Relaxed structures: InGaSb2

Shear strain was applied to InGaSb2 between [110] and [001]. The strain is the decrease of the right angle between them, in hundredths of a radian. Indices refer to the conventional cell of the ordered crystal (P-4m2). On the cubic axes of the simpler crystal in which Ga and In aren't told apart, [001] is of the type <100> and [110] is of the type <100>. Only the atoms relaxed in the strained cells.

InGaSb2 (P-4m2), relaxed in LDA (VASP):
{"group": "P-4m2", "cell": {"a": 4.428, "c": 12.538}, "sites": [["Ga", "2g", 0, 0.5, 0.117], ["In", "2g", 0, 0.5, 0.6329], ["Sb", "1b", 0.5, 0.5, 0], ["Sb", "1c", 0.5, 0.5, 0.5], ["Sb", "2e", 0, 0, 0.2334]]}

InGaSb2 (P-4m2), relaxed in SOGGA (VASP):
{"group": "P-4m2", "cell": {"a": 4.45, "c": 12.603}, "sites": [["Ga", "2g", 0, 0.5, 0.1169], ["In", "2g", 0, 0.5, 0.633], ["Sb", "1b", 0.5, 0.5, 0], ["Sb", "1c", 0.5, 0.5, 0.5], ["Sb", "2e", 0, 0, 0.2331]]}

InGaSb2 (P-4m2), relaxed in r2SCAN+D3(BJ)+SOC (our DFT code):
{"group": "P-4m2", "cell": {"a": 4.46, "c": 12.667}, "sites": [["Ga", "2g", 0, 0.5, 0.1169], ["In", "2g", 0, 0.5, 0.633], ["Sb", "1b", 0.5, 0.5, 0], ["Sb", "1c", 0.5, 0.5, 0.5], ["Sb", "2e", 0, 0, 0.2331]]}

InGaSb2 (P-4m2), +1.8% shear strain between [110] and [001], relaxed in r2SCAN (our DFT code):
{"group": "C2", "cell": {"a": 6.34, "b": 6.34, "c": 12.716, "beta": 91.03}, "sites": [["Ga", "4c", 0.2491, 0.7492, 0.883], ["In", "4c", 0.2488, 0.2482, 0.633], ["Sb", "2a", 0, 0.5006, 0], ["Sb", "2b", 0, 0.5023, 0.5], ["Sb", "4c", 0.0011, 0.0012, 0.2332]]}

InGaSb2 (P-4m2), +1.8% shear strain between [110] and [001], relaxed in PBEsol (our DFT code):
{"group": "C2", "cell": {"a": 6.317, "b": 6.317, "c": 12.651, "beta": 91.03}, "sites": [["Ga", "4c", 0.249, 0.749, 0.883], ["In", "4c", 0.2486, 0.2478, 0.6329], ["Sb", "2a", 0, 0.5008, 0], ["Sb", "2b", 0, 0.5027, 0.5], ["Sb", "4c", 0.0014, 0.0014, 0.2334]]}

InGaSb2 (P-4m2), +1.8% shear strain between [110] and [001], relaxed in LDA (VASP):
{"group": "C2", "cell": {"a": 6.262, "b": 6.262, "c": 12.535, "beta": 91.03}, "sites": [["Ga", "4c", 0.249, 0.749, 0.883], ["In", "4c", 0.2487, 0.2479, 0.6329], ["Sb", "2a", 0, 0.5008, 0], ["Sb", "2b", 0, 0.5026, 0.5], ["Sb", "4c", 0.0013, 0.0014, 0.2334]]}

InGaSb2 (P-4m2), +1.8% shear strain between [110] and [001], relaxed in SOGGA (VASP):
{"group": "C2", "cell": {"a": 6.293, "b": 6.293, "c": 12.603, "beta": 91.03}, "sites": [["Ga", "4c", 0.2489, 0.7489, 0.8831], ["In", "4c", 0.2484, 0.2479, 0.633], ["Sb", "2a", 0, 0.5007, 0], ["Sb", "2b", 0, 0.5029, 0.5], ["Sb", "4c", 0.0015, 0.0014, 0.2332]]}

InGaSb2 (P-4m2), +1.8% shear strain between [110] and [001], relaxed in r2SCAN+D3(BJ)+SOC (our DFT code):
{"group": "C2", "cell": {"a": 6.308, "b": 6.308, "c": 12.665, "beta": 91.03}, "sites": [["Ga", "4c", 0.249, 0.7491, 0.8831], ["In", "4c", 0.2486, 0.2479, 0.633], ["Sb", "2a", 0, 0.5007, 0], ["Sb", "2b", 0, 0.5026, 0.5], ["Sb", "4c", 0.0014, 0.0013, 0.2331]]}

InGaSb2 (P-4m2), +3.6% shear strain between [110] and [001], relaxed in r2SCAN (our DFT code):
{"group": "C2", "cell": {"a": 6.341, "b": 6.34, "c": 12.718, "beta": 92.06}, "sites": [["Ga", "4c", 0.248, 0.7485, 0.883], ["In", "4c", 0.2475, 0.2459, 0.6329], ["Sb", "2a", 0, 0.5013, 0], ["Sb", "2b", 0, 0.5046, 0.5], ["Sb", "4c", 0.0027, 0.0025, 0.2333]]}

InGaSb2 (P-4m2), +3.6% shear strain between [110] and [001], relaxed in PBEsol (our DFT code):
{"group": "C2", "cell": {"a": 6.318, "b": 6.317, "c": 12.652, "beta": 92.06}, "sites": [["Ga", "4c", 0.2478, 0.7483, 0.8829], ["In", "4c", 0.2472, 0.2456, 0.6329], ["Sb", "2a", 0, 0.5015, 0], ["Sb", "2b", 0, 0.505, 0.5], ["Sb", "4c", 0.003, 0.0028, 0.2334]]}

InGaSb2 (P-4m2), +3.6% shear strain between [110] and [001], relaxed in LDA (VASP):
{"group": "C2", "cell": {"a": 6.263, "b": 6.262, "c": 12.536, "beta": 92.06}, "sites": [["Ga", "4c", 0.2479, 0.7483, 0.8829], ["In", "4c", 0.2474, 0.2456, 0.6329], ["Sb", "2a", 0, 0.5016, 0], ["Sb", "2b", 0, 0.5049, 0.5], ["Sb", "4c", 0.0029, 0.0028, 0.2334]]}

InGaSb2 (P-4m2), +3.6% shear strain between [110] and [001], relaxed in SOGGA (VASP):
{"group": "C2", "cell": {"a": 6.294, "b": 6.293, "c": 12.605, "beta": 92.06}, "sites": [["Ga", "4c", 0.2477, 0.7482, 0.883], ["In", "4c", 0.247, 0.2456, 0.633], ["Sb", "2a", 0, 0.5015, 0], ["Sb", "2b", 0, 0.5054, 0.5], ["Sb", "4c", 0.0032, 0.0028, 0.2332]]}

InGaSb2 (P-4m2), +3.6% shear strain between [110] and [001], relaxed in r2SCAN+D3(BJ)+SOC (our DFT code):
{"group": "C2", "cell": {"a": 6.309, "b": 6.308, "c": 12.667, "beta": 92.06}, "sites": [["Ga", "4c", 0.2478, 0.7485, 0.883], ["In", "4c", 0.2472, 0.2456, 0.633], ["Sb", "2a", 0, 0.5015, 0], ["Sb", "2b", 0, 0.5049, 0.5], ["Sb", "4c", 0.0031, 0.0027, 0.2332]]}

InGaSb2 (P-4m2), +5.4% shear strain between [110] and [001], relaxed in r2SCAN (our DFT code):
{"group": "C2", "cell": {"a": 6.342, "b": 6.34, "c": 12.72, "beta": 93.09}, "sites": [["Ga", "4c", 0.2468, 0.748, 0.883], ["In", "4c", 0.2459, 0.2435, 0.6329], ["Sb", "2a", 0, 0.5023, 0], ["Sb", "2b", 0, 0.507, 0.5], ["Sb", "4c", 0.0046, 0.0039, 0.2333]]}

InGaSb2 (P-4m2), +5.4% shear strain between [110] and [001], relaxed in PBEsol (our DFT code):
{"group": "C2", "cell": {"a": 6.319, "b": 6.317, "c": 12.655, "beta": 93.09}, "sites": [["Ga", "4c", 0.2467, 0.7476, 0.8829], ["In", "4c", 0.2457, 0.2435, 0.6328], ["Sb", "2a", 0, 0.5023, 0], ["Sb", "2b", 0, 0.5074, 0.5], ["Sb", "4c", 0.0046, 0.004, 0.2335]]}

InGaSb2 (P-4m2), +5.4% shear strain between [110] and [001], relaxed in LDA (VASP):
{"group": "C2", "cell": {"a": 6.264, "b": 6.262, "c": 12.539, "beta": 93.09}, "sites": [["Ga", "4c", 0.2468, 0.7475, 0.8829], ["In", "4c", 0.2461, 0.2435, 0.6328], ["Sb", "2a", 0, 0.5023, 0], ["Sb", "2b", 0, 0.5073, 0.5], ["Sb", "4c", 0.0043, 0.0042, 0.2335]]}

InGaSb2 (P-4m2), +5.4% shear strain between [110] and [001], relaxed in SOGGA (VASP):
{"group": "C2", "cell": {"a": 6.296, "b": 6.293, "c": 12.607, "beta": 93.09}, "sites": [["Ga", "4c", 0.2465, 0.7474, 0.883], ["In", "4c", 0.2456, 0.2434, 0.6329], ["Sb", "2a", 0, 0.5021, 0], ["Sb", "2b", 0, 0.5079, 0.5], ["Sb", "4c", 0.0048, 0.0042, 0.2333]]}

InGaSb2 (P-4m2), +5.4% shear strain between [110] and [001], relaxed in r2SCAN+D3(BJ)+SOC (our DFT code):
{"group": "C2", "cell": {"a": 6.31, "b": 6.308, "c": 12.669, "beta": 93.09}, "sites": [["Ga", "4c", 0.2466, 0.7479, 0.883], ["In", "4c", 0.2457, 0.2433, 0.6329], ["Sb", "2a", 0, 0.5023, 0], ["Sb", "2b", 0, 0.5073, 0.5], ["Sb", "4c", 0.0048, 0.004, 0.2332]]}
